Computed properties of Sc2TaCo (Imm2)

This crystal was modelled from Sc2TaFe (Imm2) by replacing Fe by Co.

Method
We optimised the atoms and lattice with plane-wave r2SCAN in our DFT code, keeping the symmetry. For comparison we relaxed it with the hybrid HSE06 (our DFT code), PBEsol (our DFT code) and the machine-learned potential PET-OMat-S.

Computing times, on virtual CPUs of a shared AMD EPYC server
Method | k-points | One run
r2SCAN (our DFT code) | 12×12×12 | 2.3 min on 1 CPU
PBEsol (our DFT code) | 12×12×12 | 86 s on 1 CPU
OFR2 (VASP) | 12×12×12 | not given
r2SCAN+rVV10 (our DFT code) | 12×12×12 | 95 s on 1 CPU
HSE06 (our DFT code) | 10×10×10 | 54 s on 8 CPUs
PET-OMat-S | n/a | under 1 s on 1 CPU
PBEsol+DMFT (w2dynamics) | 12×12×12 | not given
One run is the wall time to compute the 4-atom cell from scratch, at fixed geometry with those k-points, plus any analysis of its bands, orbitals and charges, which differs between methods. DMFT's k-points and times are for primitive cells, which can have fewer atoms, and one run covers its bands and all the iterations of its loop.

The properties listed below are for a state with no moment on Co. The Fermi velocity is from interpolated bands, which at times puts it 10 to 20% too low. HSE06 tends to make a metal's bands too wide and its moments too large, so a GGA is often nearer to measurement. The density of states is a broadened average over interpolated bands, and can be 20% or more from the value at the Fermi level itself.

Structure
The crystal is orthorhombic (Imm2). Its primitive cell in POSCAR format:
Sc2TaCo
1.0
-3.215 0 0
0 4.7382 0
1.6075 -2.3691 -4.7702
Sc Co Ta
2 1 1
Direct
0 0 0
0.7903 0.2903 0.5807
0.2752 0.7752 0.5504
0.5836 0.5836 0.1672

Properties
Property | r2SCAN | HSE06 | PBEsol | PET-OMat-S
Formation energy (eV/atom) | −0.003 | 0.067 | −0.056 | −0.056
Volume per atom (Å³) | 18.17 | 18.15 | 17.61 | 18.36
Bulk modulus (GPa) | 103 | 109 | 104 | 92
Density of states at E_F (states/eV per atom) | 0.72 | 0.45 | 0.93 | n/a
Shear modulus (GPa) | 58 | 68 | 56 | 49
Debye temperature from elasticity (K) | 350 | 377 | 343 | 322
Highest phonon at Γ (cm⁻¹) | n/a | 281 | 258 | 241
Mean Fermi velocity (10⁵ m/s) | 3.1 | 4.5 | 2.5 | n/a

It has no band gap in r2SCAN, and the states at the Fermi level are mainly Sc d, Co d and Ta d. It has none in HSE06 either. Dynamical mean-field theory (PBEsol+DMFT in w2dynamics; U = 7.3 eV and J = 0.88 eV on Co d) describes the paramagnet at 600 K. Such results depend on U and J. The paramagnet is a Fermi liquid. It has a mass enhancement of 1.2 and no large unscreened d moment.

Stability
At 0 K, PBEsol finds no imaginary vibration at the zone centre.